Crystal record: TmFe2Al (Pnma)

The starting structure is that of CePd2Al (Pnma), with Ce replaced by Tm, and Pd replaced by Fe.

Method
VASP relaxed the atoms and the lattice in PBE, with PBE PAW potentials (Al, Fe_pv, Tm_3), a 520 eV cutoff, Gaussian smearing of 0.1 eV and 4×4×5 k-points along the computed cell's own vectors. The spins are collinear and spin–orbit coupling is left out, so no moment has an orbital part. An atom's moment is the part within a sphere round it, so the atoms' moments needn't add up to the cell's. In a test, such moments on V to Ni lay typically 0.2 to 0.4 μB from measured ordered moments. In a test, a search of spin orders like the one below ended with antiparallel spins for three in four known antiferromagnets, and with parallel ones for seven in eight ferromagnets.

Computing times, on virtual CPUs of a shared Intel Xeon server
Method | k-points | Work | Runs | Total CPU time
PBE (VASP) | 4×4×5 | 1 cell of 16 atoms, relaxed | 10 | 4.8 h
A total includes any relaxation, mostly from another method's geometry, and further runs for band edges, spin states, other properties or references, whose cells and meshes can differ.

A machine-learned potential finds that the relaxed structure, once disturbed, distorts and gains about 71 meV per atom or more. The 4f electrons of Tm are frozen in the core, as in Tm³⁺, so no computed moment includes theirs. By Hund's rules the free ion has 7 μB, from spin and orbit together, and a crystal's field can lower that. The PBE formation energy is against the pure elements, each relaxed by the same method, and has no fitted corrections. In a test on known compounds, such values lay typically 0.05 eV per atom from measured enthalpies, and over 0.18 in one case of ten. It doesn't show whether the crystal is stable against other compounds.

Results
Property | Method and value
Net spin moment of the 16-atom cell, without the 4f electrons of Tm | PBE gives 15.07 μB
Formation energy | PBE gives −0.112 eV/atom
Volume | PBE gives 16.64 Å³ per atom

In PBE the state given has parallel spins, and no gap or one of under 0.1 eV. Its spins started with sizes of 3 μB on Fe. The crystal was first relaxed from a start with parallel spins, and two other patterns of signs were then tried at that geometry. The first state is the one given. The nearest other had antiparallel spins that cancel, and lay 21 meV per atom of Fe above it. An order that wasn't tried may lie lower. The relaxation kept the symmetry of the atoms and their starting spins. Any distortions of under 0.02 Å were then averaged out.

Structure
The crystal is orthorhombic, Pnma (No. 62), with a = 7.628 Å, b = 6.315 Å, c = 5.527 Å. These and the sites are of the conventional cell, and the computed one has 16 atoms.

Element | Site | Position | Spin moment in PBE, without the 4f electrons of Tm (μB)
Al | 4c | 0.1063, 3/4, 0.1508 | −0.04
Fe | 8d | 0.1810, 0.0682, 0.9117 | 2.08
Tm | 4c | 0.0395, 1/4, 0.3552 | −0.25